Relaxed structures: TbInAs

In TbInAs, every In atom was replaced by Ga, Cd or Sn. Each began in the structure of TbInAs, and the atoms and the lattice relaxed within its symmetry.

TbCdAs (P-6m2), held on the lattice of TbInAs, spin-polarized, relaxed in PBEsol (VASP):
{"group": "P-6m2", "cell": {"a": 4.674, "c": 3.791}, "sites": [["As", "1b", 0, 0, 0.5], ["Cd", "1d", "1/3", "2/3", 0.5], ["Tb", "1e", "2/3", "1/3", 0]]}
